Relaxed structures: HfZr2GeO8

In HfZr2GeO8, every Ge atom was replaced by Si or V. Each began in the structure of HfZr2GeO8, and the atoms and the lattice relaxed within its symmetry.

HfZr2GeO8 (Amm2), unstable to distortion according to a learned potential, relaxed in r2SCAN (VASP):
{"group": "Amm2", "cell": {"a": 3.58, "b": 6.887, "c": 10.678}, "sites": [["Ge", "2b", 0.5, 0, 0.4904], ["Hf", "2b", 0.5, 0, 0.9995], ["O", "2a", 0, 0, 0.1498], ["O", "2a", 0, 0, 0.4222], ["O", "2a", 0, 0, 0.6687], ["O", "2a", 0, 0, 0.9092], ["O", "4e", 0.5, 0.2278, 0.5831], ["O", "4e", 0.5, 0.2368, 0.3443], ["Zr", "4d", 0, 0.2472, 0.7528]]}

HfZr2VO8 (Amm2), spin-polarized, unstable to distortion according to a learned potential, relaxed in r2SCAN (VASP):
{"group": "Amm2", "cell": {"a": 3.524, "b": 7.08, "c": 10.431}, "sites": [["Hf", "2b", 0.5, 0, 0.996], ["O", "2a", 0, 0, 0.1499], ["O", "2a", 0, 0, 0.4161], ["O", "2a", 0, 0, 0.6521], ["O", "2a", 0, 0, 0.9026], ["O", "4e", 0.5, 0.2382, 0.5893], ["O", "4e", 0.5, 0.242, 0.8461], ["V", "2b", 0.5, 0, 0.5107], ["Zr", "4d", 0, 0.2476, 0.7509]]}

HfZr2SiO8 (Amm2), held on the lattice of HfZr2GeO8, relaxed in r2SCAN (VASP):
{"group": "Amm2", "cell": {"a": 3.58, "b": 6.887, "c": 10.679}, "sites": [["Hf", "2b", 0.5, 0, 0.0083], ["O", "2a", 0, 0, 0.1488], ["O", "2a", 0, 0, 0.4314], ["O", "2a", 0, 0, 0.6791], ["O", "2a", 0, 0, 0.9125], ["O", "4e", 0.5, 0.2055, 0.3427], ["O", "4e", 0.5, 0.2142, 0.5737], ["Si", "2b", 0.5, 0, 0.4761], ["Zr", "4d", 0, 0.2488, 0.7555]]}

HfZr2SiO8 (Amm2), held on the lattice of HfZr2GeO8, relaxed in PBEsol (VASP):
{"group": "Amm2", "cell": {"a": 3.561, "b": 6.903, "c": 10.563}, "sites": [["Hf", "2b", 0.5, 0, 0.0078], ["O", "2a", 0, 0, 0.1479], ["O", "2a", 0, 0, 0.4309], ["O", "2a", 0, 0, 0.6758], ["O", "2a", 0, 0, 0.9102], ["O", "4e", 0.5, 0.2064, 0.3444], ["O", "4e", 0.5, 0.2164, 0.5773], ["Si", "2b", 0.5, 0, 0.4764], ["Zr", "4d", 0, 0.2479, 0.7538]]}
